Monoclinic Ba2Zn2In from first principles

Ba2Zn2In was built from Ba2Au2Sn (C2/c) by replacing Au by Zn, then replacing Sn by In.

The DFT code relaxed the cell in r2SCAN, with the DFT code's soft PAW datasets, plane waves to 500 eV, Gaussian smearing of 0.1 eV. A copy was also relaxed with the hybrid HSE06 and PBEsol.

Computing times, on virtual CPUs of a shared Intel Xeon server
Method | k-points | One run
r2SCAN | 6×6×4 | 2.6 min on 2 CPUs
PBEsol | 6×6×4 | 2.9 min on 1 CPU
r2SCAN+SOC | 6×6×4 | 3.7 min on 4 CPUs
HSE06 | 6×6×4 | 2.9 min on 8 CPUs
One run is the wall time to compute the 10-atom cell from scratch, at fixed geometry with those k-points, plus any analysis of its bands, orbitals and charges, which differs between methods.

HSE06 tends to make a metal's bands too wide and its moments too large, so a GGA is often nearer to measurement. The density of states is a broadened average over interpolated bands, and can be 20% or more from the value at the Fermi level itself.

The crystal is monoclinic (C2/c). Its primitive cell in JSON:
{"lattice_angstrom": [[5.4128, -3.2735, 0.0833], [5.4128, 3.2735, 0.0833], [-2.202, 0.0, 8.7057]], "species": ["In", "In", "Ba", "Ba", "Ba", "Ba", "Zn", "Zn", "Zn", "Zn"], "fractional": [[0.3777, 0.6223, 0.75], [0.6223, 0.3777, 0.25], [0.0097, 0.2852, 0.6471], [0.9903, 0.7148, 0.3529], [0.7148, 0.9903, 0.8529], [0.2852, 0.0097, 0.1471], [0.7819, 0.5022, 0.9961], [0.2181, 0.4978, 0.0039], [0.4978, 0.2181, 0.5039], [0.5022, 0.7819, 0.4961]]}

At 0 K, PBEsol finds no imaginary vibration at the zone centre, though the machine-learned potential PET-OMAD-S finds a vibration that is very soft or unstable.

Property | r2SCAN | HSE06 | PBEsol
Formation energy (eV/atom) | −0.325 | −0.295 | −0.273
Volume per atom (Å³) | 30.97 | 31.85 | 29.31
Bulk modulus (GPa) | 29 | n/a | 31
Density of states at E_F (states/eV per atom) | 0.68 | 0.58 | 0.72
Shear modulus (GPa) | 13 | n/a | 13
Debye temperature from elasticity (K) | 161 | n/a | 163

It has no band gap in r2SCAN. It has none in HSE06 either.